Relaxed structures: Sc2VAlO6

In Sc2VAlO6, every V atom was replaced by P, Mn, Co or Ni. Each began in the structure of Sc2VAlO6, and the atoms and the lattice relaxed within its symmetry.

Sc2VAlO6 (R3), spin-polarized, relaxed in PBEsol (VASP):
{"group": "R3", "cell": {"a": 5.119, "c": 13.485}, "sites": [["Al", "3a", 0, 0, 0.2111], ["O", "9b", 0.0502, 0.3418, 0.2793], ["O", "9b", 0.0578, 0.6996, 0.7827], ["Sc", "3a", 0, 0, 0.4984], ["Sc", "3a", 0, 0, 0.9991], ["V", "3a", 0, 0, 0.7097]]}

Sc2PAlO6 (R3), relaxed in PBEsol (VASP):
{"group": "R3", "cell": {"a": 5.084, "c": 14.98}, "sites": [["Al", "3a", 0, 0, 0.7996], ["O", "9b", 0.0154, 0.3711, 0.406], ["O", "9b", 0.0554, 0.717, 0.8878], ["P", "3a", 0, 0, 0.2609], ["Sc", "3a", 0, 0, 0.0029], ["Sc", "3a", 0, 0, 0.4508]]}

Sc2MnAlO6 (R3), spin-polarized, unstable to distortion according to a learned potential, relaxed in PBEsol (VASP):
{"group": "R3", "cell": {"a": 5.124, "c": 13.508}, "sites": [["Al", "3a", 0, 0, 0.2113], ["Mn", "3a", 0, 0, 0.7121], ["O", "9b", 0.049, 0.3427, 0.2786], ["O", "9b", 0.0569, 0.6969, 0.7823], ["Sc", "3a", 0, 0, 0.4997], ["Sc", "3a", 0, 0, 0.9985]]}

Sc2CoAlO6 (R3), relaxed in PBEsol (VASP):
{"group": "R3", "cell": {"a": 5.067, "c": 13.062}, "sites": [["Al", "3a", 0, 0, 0.2125], ["Co", "3a", 0, 0, 0.7067], ["O", "9b", 0.0606, 0.347, 0.2822], ["O", "9b", 0.0634, 0.7138, 0.7832], ["Sc", "3a", 0, 0, 0.493], ["Sc", "3a", 0, 0, 0.9961]]}

Sc2NiAlO6 (R3), spin-polarized, relaxed in PBEsol (VASP):
{"group": "R3", "cell": {"a": 5.093, "c": 13.253}, "sites": [["Al", "3a", 0, 0, 0.2125], ["Ni", "3a", 0, 0, 0.7083], ["O", "9b", 0.055, 0.3454, 0.2803], ["O", "9b", 0.0608, 0.7058, 0.7829], ["Sc", "3a", 0, 0, 0.4962], ["Sc", "3a", 0, 0, 0.9979]]}

Sc2PAlO6 (R3), held on the lattice of Sc2VAlO6, relaxed in r2SCAN (VASP):
{"group": "R3", "cell": {"a": 5.141, "c": 13.539}, "sites": [["Al", "3a", 0, 0, 0.7921], ["O", "9b", 0.014, 0.3117, 0.7356], ["O", "9b", 0.0571, 0.7106, 0.8898], ["P", "3a", 0, 0, 0.2664], ["Sc", "3a", 0, 0, 0.0028], ["Sc", "3a", 0, 0, 0.4579]]}

Sc2PAlO6 (R3), held on the lattice of Sc2VAlO6, relaxed in PBEsol (VASP):
{"group": "R3", "cell": {"a": 5.119, "c": 13.485}, "sites": [["Al", "3a", 0, 0, 0.2068], ["O", "9b", 0.0099, 0.6227, 0.4439], ["O", "9b", 0.0327, 0.3548, 0.9321], ["P", "3a", 0, 0, 0.7321], ["Sc", "3a", 0, 0, 0.5405], ["Sc", "3a", 0, 0, 0.997]]}
